Ge5HfN8 (Pm)

This crystal was built from Ge5SiN8 (Pm; itself made from Ge3N4 by substitution) by replacing Si by Hf.

Method
Structure relaxed by PBE in the program VASP. Also run on that structure: the hybrid r2SCAN0 (our DFT code). Relaxed separately: the machine-learned potential PET-MAD-S 1.6.

Computing times, on virtual CPUs of a shared Intel Xeon (Granite Rapids) server
Method | k-points | One run
PBE (VASP) | 4×8×4 | not given
rSCAN (VASP) | 4×8×4 | not given
r2SCAN0 (our DFT code) | 2×4×2 | 8.8 min on 2 CPUs
PET-MAD-S 1.6 | n/a | under 1 s on 1 CPU
One run is the wall time to compute the 14-atom cell from scratch, at fixed geometry with those k-points, plus any analysis of its bands, orbitals and charges, which differs between methods.

Structure
data_Ge5HfN8
_symmetry_space_group_name_H-M 'Pm'
_symmetry_Int_Tables_number 6
_cell_length_a 8.186
_cell_length_b 3.165
_cell_length_c 8.229
_cell_angle_alpha 90
_cell_angle_beta 118.03
_cell_angle_gamma 90
loop_
_atom_site_label
_atom_site_fract_x
_atom_site_fract_y
_atom_site_fract_z
N1 0.3322 0 0.6661
N2 0.652 0.5 0.3127
N3 0.9958 0 0.6868
N4 0.6601 0.5 0.7001
N5 0.3093 0.5 0.9731
N6 0.71 0 0.0254
N7 0.0214 0.5 0.348
N8 0.3199 0 0.2952
Hf1 0.8346 0.5 0.5874
Ge1 0.2447 0 0.8362
Ge2 0.3989 0.5 0.2271
Ge3 0.5882 0 0.7666
Ge4 0.1695 0 0.4126
Ge5 0.7634 0.5 0.1629

Properties
Property | Method and value
Band gap (eV) | PBE gives 1.56, r2SCAN0 gives 3.90
Formation energy (eV/atom) | PBE gives −0.238, PET-MAD-S 1.6 gives −0.391
Volume per atom (Å³) | PBE gives 13.44, PET-MAD-S 1.6 gives 13.06
Bulk modulus (GPa) | PET-MAD-S 1.6 gives 165

In PBE the gap is nearly direct; the valence edge is mainly N p; the conduction edge is mainly N s and Ge s. In our DFT code, PBE gives a formation energy of −0.191 eV/atom. RevPBE in our DFT code disagrees on the formation energy, giving −0.063 eV/atom.

Stability
At 0 K, PET-MAD-S 1.6 finds no imaginary vibration in a supercell of 56 atoms.